Relaxed structures: Ti3PtSi4

In Ti3PtSi4, every Ti atom was replaced by V or Hf. Each began in the structure of Ti3PtSi4, and the atoms and the lattice relaxed within its symmetry.

V3PtSi4 (Pm), spin-polarized, relaxed in PBEsol (VASP):
{"group": "Pm", "cell": {"a": 4.739, "b": 3.979, "c": 5.612, "beta": 93.18}, "sites": [["Pt", "1a", 0.6208, 0, 0.3362], ["Si", "1a", 0.1455, 0, 0.465], ["Si", "1a", 0.3478, 0, 0.9322], ["Si", "1b", 0.6657, 0.5, 0.0478], ["Si", "1b", 0.8465, 0.5, 0.5482], ["V", "1a", 0.8512, 0, 0.8225], ["V", "1b", 0.1692, 0.5, 0.1832], ["V", "1b", 0.3533, 0.5, 0.6649]]}
